Relaxed structures: MnFe8Pd2Ni

A uniaxial stress strained MnFe8Pd2Ni along [001]. Positive strain is tensile. Indices refer to the conventional cell of the ordered crystal (Pmm2). On the tetragonal axes of the simpler crystal in which Fe and Ni aren't told apart, [001] is of the type <001>. The atoms and the rest of the lattice relaxed, so that the only stress is the imposed one.

MnFe8Pd2Ni (Pmm2), -1.2% uniaxial strain along [001], spin-polarized, relaxed in PBEsol (doubtful):
{"group": "Pmm2", "cell": {"a": 3.58, "b": 3.638, "c": 10.66}, "sites": [["Fe", "1a", 0, 0, 0.1548], ["Fe", "1a", 0, 0, 0.5135], ["Fe", "1a", 0, 0, 0.8314], ["Fe", "1b", 0, 0.5, 0.334], ["Fe", "1b", 0, 0.5, 0.6791], ["Fe", "1c", 0.5, 0, 0.3331], ["Fe", "1c", 0.5, 0, 0.6786], ["Fe", "1c", 0.5, 0, 0.9882], ["Mn", "1d", 0.5, 0.5, 0.8327], ["Ni", "1b", 0, 0.5, 0.9896], ["Pd", "1d", 0.5, 0.5, 0.1583], ["Pd", "1d", 0.5, 0.5, 0.5067]]}

MnFe8Pd2Ni (Pmm2), +1.2% uniaxial strain along [001], spin-polarized, relaxed in PBEsol (doubtful):
{"group": "Pmm2", "cell": {"a": 3.541, "b": 3.616, "c": 10.919}, "sites": [["Fe", "1a", 0, 0, 0.1544], ["Fe", "1a", 0, 0, 0.5136], ["Fe", "1a", 0, 0, 0.8312], ["Fe", "1b", 0, 0.5, 0.3342], ["Fe", "1b", 0, 0.5, 0.6791], ["Fe", "1c", 0.5, 0, 0.3331], ["Fe", "1c", 0.5, 0, 0.6788], ["Fe", "1c", 0.5, 0, 0.988], ["Mn", "1d", 0.5, 0.5, 0.8327], ["Ni", "1b", 0, 0.5, 0.9895], ["Pd", "1d", 0.5, 0.5, 0.1582], ["Pd", "1d", 0.5, 0.5, 0.507]]}

MnFe8Pd2Ni (Pmm2), +2.4% uniaxial strain along [001], spin-polarized, relaxed in PBEsol (doubtful):
{"group": "Pmm2", "cell": {"a": 3.52, "b": 3.607, "c": 11.049}, "sites": [["Fe", "1a", 0, 0, 0.1543], ["Fe", "1a", 0, 0, 0.5134], ["Fe", "1a", 0, 0, 0.8315], ["Fe", "1b", 0, 0.5, 0.334], ["Fe", "1b", 0, 0.5, 0.6792], ["Fe", "1c", 0.5, 0, 0.3329], ["Fe", "1c", 0.5, 0, 0.6789], ["Fe", "1c", 0.5, 0, 0.9882], ["Mn", "1d", 0.5, 0.5, 0.833], ["Ni", "1b", 0, 0.5, 0.9897], ["Pd", "1d", 0.5, 0.5, 0.1582], ["Pd", "1d", 0.5, 0.5, 0.5069]]}

MnFe8Pd2Ni (Pmm2), +2.4% uniaxial strain along [001], other dimensions held, spin-polarized, relaxed in PBEsol (doubtful):
{"group": "Pmm2", "cell": {"a": 3.561, "b": 3.626, "c": 11.049}, "sites": [["Fe", "1a", 0, 0, 0.1543], ["Fe", "1a", 0, 0, 0.5133], ["Fe", "1a", 0, 0, 0.8314], ["Fe", "1b", 0, 0.5, 0.334], ["Fe", "1b", 0, 0.5, 0.6788], ["Fe", "1c", 0.5, 0, 0.3328], ["Fe", "1c", 0.5, 0, 0.6787], ["Fe", "1c", 0.5, 0, 0.9886], ["Mn", "1d", 0.5, 0.5, 0.8334], ["Ni", "1b", 0, 0.5, 0.9898], ["Pd", "1d", 0.5, 0.5, 0.1583], ["Pd", "1d", 0.5, 0.5, 0.5066]]}
